Relaxed structures: Tl2SiF6

In Tl2SiF6, every Tl atom was replaced by K, In or Cs. Each began in the structure of Tl2SiF6, and the atoms and the lattice relaxed within its symmetry.

Tl2SiF6 (Fm-3m), relaxed in r2SCAN (our DFT code):
{"group": "Fm-3m", "cell": {"a": 8.442}, "sites": [["F", "24e", 0, 0, 0.2013], ["Si", "4a", 0, 0, 0], ["Tl", "8c", 0.25, 0.25, 0.25]]}

Tl2SiF6 (Fm-3m), relaxed in LDA (GPAW):
{"group": "Fm-3m", "cell": {"a": 8.121}, "sites": [["F", "24e", 0, 0, 0.2097], ["Si", "4a", 0, 0, 0], ["Tl", "8c", 0.25, 0.25, 0.25]]}

Tl2SiF6 (Fm-3m), relaxed in SCAN (GPAW):
{"group": "Fm-3m", "cell": {"a": 8.463}, "sites": [["F", "24e", 0, 0, 0.2013], ["Si", "4a", 0, 0, 0], ["Tl", "8c", 0.25, 0.25, 0.25]]}

K2SiF6 (Fm-3m), relaxed in LDA (GPAW):
{"group": "Fm-3m", "cell": {"a": 7.726}, "sites": [["F", "24e", 0, 0, 0.2198], ["K", "8c", 0.25, 0.25, 0.25], ["Si", "4a", 0, 0, 0]]}

K2SiF6 (Fm-3m), relaxed in SCAN (GPAW):
{"group": "Fm-3m", "cell": {"a": 8.008}, "sites": [["F", "24e", 0, 0, 0.2129], ["K", "8c", 0.25, 0.25, 0.25], ["Si", "4a", 0, 0, 0]]}

In2SiF6 (Fm-3m), relaxed in PBEsol (our DFT code):
{"group": "Fm-3m", "cell": {"a": 8.396}, "sites": [["F", "24e", 0, 0, 0.2034], ["In", "8c", 0.25, 0.25, 0.25], ["Si", "4a", 0, 0, 0]]}

In2SiF6 (Fm-3m), relaxed in LDA (GPAW):
{"group": "Fm-3m", "cell": {"a": 8.108}, "sites": [["F", "24e", 0, 0, 0.2101], ["In", "8c", 0.25, 0.25, 0.25], ["Si", "4a", 0, 0, 0]]}

In2SiF6 (Fm-3m), relaxed in SCAN (GPAW):
{"group": "Fm-3m", "cell": {"a": 8.465}, "sites": [["F", "24e", 0, 0, 0.2013], ["In", "8c", 0.25, 0.25, 0.25], ["Si", "4a", 0, 0, 0]]}

Cs2SiF6 (Fm-3m), relaxed in LDA (GPAW):
{"group": "Fm-3m", "cell": {"a": 8.528}, "sites": [["Cs", "8c", 0.25, 0.25, 0.25], ["F", "24e", 0, 0, 0.1997], ["Si", "4a", 0, 0, 0]]}

Cs2SiF6 (Fm-3m), relaxed in SCAN (GPAW):
{"group": "Fm-3m", "cell": {"a": 8.871}, "sites": [["Cs", "8c", 0.25, 0.25, 0.25], ["F", "24e", 0, 0, 0.1926], ["Si", "4a", 0, 0, 0]]}

Cs2SiF6 (Fm-3m), held on the lattice of Tl2SiF6, relaxed in r2SCAN (our DFT code):
{"group": "Fm-3m", "cell": {"a": 8.442}, "sites": [["Cs", "8c", 0.25, 0.25, 0.25], ["F", "24e", 0, 0, 0.2006], ["Si", "4a", 0, 0, 0]]}

Cs2SiF6 (Fm-3m), held on the lattice of Tl2SiF6, relaxed in PBEsol (our DFT code):
{"group": "Fm-3m", "cell": {"a": 8.427}, "sites": [["Cs", "8c", 0.25, 0.25, 0.25], ["F", "24e", 0, 0, 0.202], ["Si", "4a", 0, 0, 0]]}

Cs2SiF6 (Fm-3m), held on the lattice of Tl2SiF6, relaxed in LDA (GPAW):
{"group": "Fm-3m", "cell": {"a": 8.121}, "sites": [["Cs", "8c", 0.25, 0.25, 0.25], ["F", "24e", 0, 0, 0.2089], ["Si", "4a", 0, 0, 0]]}

Cs2SiF6 (Fm-3m), held on the lattice of Tl2SiF6, relaxed in SCAN (GPAW):
{"group": "Fm-3m", "cell": {"a": 8.462}, "sites": [["Cs", "8c", 0.25, 0.25, 0.25], ["F", "24e", 0, 0, 0.2007], ["Si", "4a", 0, 0, 0]]}
